Relaxed structures: Zn3Al2S6

In Zn3Al2S6, every Zn atom was replaced by Mg, Cu or Hg. Each began in the structure of Zn3Al2S6, and the atoms and the lattice relaxed within its symmetry.

Zn3Al2S6 (R3), relaxed in r2SCAN (VASP):
{"group": "R3", "cell": {"a": 6.555, "c": 18.34}, "sites": [["Al", "3a", 0, 0, 0.3347], ["Al", "3a", 0, 0, 0.9981], ["S", "3a", 0, 0, 0.2103], ["S", "3a", 0, 0, 0.5499], ["S", "3a", 0, 0, 0.8733], ["S", "9b", 0.0018, 0.3483, 0.7057], ["Zn", "9b", 0.0216, 0.3499, 0.1667]]}

Mg3Al2S6 (R3), relaxed in PBEsol (VASP):
{"group": "R3", "cell": {"a": 6.832, "c": 18.536}, "sites": [["Al", "3a", 0, 0, 0.004], ["Al", "3a", 0, 0, 0.6676], ["Mg", "9b", 0.0044, 0.3142, 0.4976], ["S", "3a", 0, 0, 0.127], ["S", "3a", 0, 0, 0.4448], ["S", "3a", 0, 0, 0.7898], ["S", "9b", 0.041, 0.335, 0.6301]]}

Cu3Al2S6 (R3), relaxed in PBEsol (VASP):
{"group": "R3", "cell": {"a": 6.285, "c": 18.042}, "sites": [["Al", "3a", 0, 0, 0.0017], ["Al", "3a", 0, 0, 0.3356], ["Cu", "9b", 0.0093, 0.3419, 0.1665], ["S", "3a", 0, 0, 0.2081], ["S", "3a", 0, 0, 0.5417], ["S", "3a", 0, 0, 0.8749], ["S", "9b", 0.0001, 0.3189, 0.7073]]}

Hg3Al2S6 (R3), relaxed in PBEsol (VASP):
{"group": "R3", "cell": {"a": 6.942, "c": 18.954}, "sites": [["Al", "3a", 0, 0, 0.0043], ["Al", "3a", 0, 0, 0.6696], ["Hg", "9b", 0.0059, 0.3006, 0.5005], ["S", "3a", 0, 0, 0.1242], ["S", "3a", 0, 0, 0.4303], ["S", "3a", 0, 0, 0.7878], ["S", "9b", 0, 0.3755, 0.2996]]}
